Relaxed structures: CdZnNCl

In CdZnNCl, every Cd atom was replaced by Hg or Pb. Each began in the structure of CdZnNCl, and the atoms and the lattice relaxed within its symmetry.

HgZnNCl (P3m1), held on the lattice of CdZnNCl, relaxed in PBE+D3(BJ) (VASP):
{"group": "P3m1", "cell": {"a": 3.741, "c": 6.579}, "sites": [["Cl", "1b", "1/3", "2/3", 0.8874], ["Hg", "1b", "1/3", "2/3", 0.4246], ["N", "1a", 0, 0, 0.3637], ["Zn", "1a", 0, 0, 0.076]]}
